Relaxed structures: InGaB2N4

Hydrostatic pressure was applied to InGaB2N4. The atoms and the lattice relaxed at each pressure.

InGaB2N4 (I-42m), at 1.5 GPa, relaxed in r2SCAN (VASP):
{"group": "I-42m", "cell": {"a": 4.078, "c": 8.821}, "sites": [["B", "4d", 0, 0.5, 0.25], ["Ga", "2b", 0, 0, 0.5], ["In", "2a", 0, 0, 0], ["N", "8i", 0.2348, 0.2348, 0.3432]]}

InGaB2N4 (I-42m), at 1.5 GPa, relaxed in PBEsol (VASP):
{"group": "I-42m", "cell": {"a": 4.061, "c": 8.807}, "sites": [["B", "4d", 0, 0.5, 0.25], ["Ga", "2b", 0, 0, 0.5], ["In", "2a", 0, 0, 0], ["N", "8i", 0.2347, 0.2347, 0.3426]]}

InGaB2N4 (I-42m), at 3 GPa, relaxed in r2SCAN (VASP):
{"group": "I-42m", "cell": {"a": 4.069, "c": 8.807}, "sites": [["B", "4d", 0, 0.5, 0.25], ["Ga", "2b", 0, 0, 0.5], ["In", "2a", 0, 0, 0], ["N", "8i", 0.2348, 0.2348, 0.3431]]}

InGaB2N4 (I-42m), at 3 GPa, relaxed in PBEsol (VASP):
{"group": "I-42m", "cell": {"a": 4.052, "c": 8.793}, "sites": [["B", "4d", 0, 0.5, 0.25], ["Ga", "2b", 0, 0, 0.5], ["In", "2a", 0, 0, 0], ["N", "8i", 0.2347, 0.2347, 0.3425]]}

InGaB2N4 (I-42m), at 4.5 GPa, relaxed in r2SCAN (VASP):
{"group": "I-42m", "cell": {"a": 4.06, "c": 8.795}, "sites": [["B", "4d", 0, 0.5, 0.25], ["Ga", "2b", 0, 0, 0.5], ["In", "2a", 0, 0, 0], ["N", "8i", 0.2347, 0.2347, 0.343]]}

InGaB2N4 (I-42m), at 4.5 GPa, relaxed in PBEsol (VASP):
{"group": "I-42m", "cell": {"a": 4.043, "c": 8.78}, "sites": [["B", "4d", 0, 0.5, 0.25], ["Ga", "2b", 0, 0, 0.5], ["In", "2a", 0, 0, 0], ["N", "8i", 0.2346, 0.2346, 0.3425]]}
